Crystal record: VGeSi (P4mm)

This crystal was derived from WGeSi (P4mm; itself made from WSi2 by substitution) by replacing W by V.

How was it computed?
Structure relaxed by PBEsol in the program Quantum ESPRESSO. Relaxed separately: the machine-learned potential MACE-MPA-0.

Computing times, on virtual CPUs of a shared server
Method | k-points | One run
PBEsol (Quantum ESPRESSO) | 10×10×2 | 6 min on 8 CPUs
r2SCAN (GPAW) | 10×10×2 | not given
MACE-MPA-0 | n/a | under 1 s on 1 CPU
One run is the wall time to compute the 12-atom cell from scratch, at fixed geometry with those k-points, plus any analysis of its bands, orbitals and charges, which differs between methods.

The density of states is a broadened average over interpolated bands, and can be 20% or more from the value at the Fermi level itself.

What does the calculation predict?
Property | PBEsol | MACE-MPA-0
Formation energy (eV/atom) | −0.356 | −0.256
Volume per atom (Å³) | 13.39 | 13.67
Bulk modulus (GPa) | n/a | 145
Density of states within 0.4 eV of E_F (states/eV per atom) | 0.45 | n/a

It has no band gap in PBEsol, and the states at the Fermi level are mainly V d.

What is known of its stability?
At 0 K, MACE-MPA-0 finds no imaginary vibration in a supercell of 48 atoms.

Where are the atoms?
The crystal is tetragonal (P4mm). Its primitive cell in fractional coordinates:
a, b, c = 3.173, 3.173, 15.957 Å; α, β, γ = 90°, 90°, 90°
Si 0 0 0.8384
Si 0 0 0.327
Si 0.5 0.5 0.0765
Si 0.5 0.5 0.9192
Ge 0 0 0.676
Ge 0.5 0.5 0.5812
Ge 0.5 0.5 0.414
Ge 0 0 0.1649
V 0 0 0.9989
V 0.5 0.5 0.7576
V 0 0 0.498
V 0.5 0.5 0.2485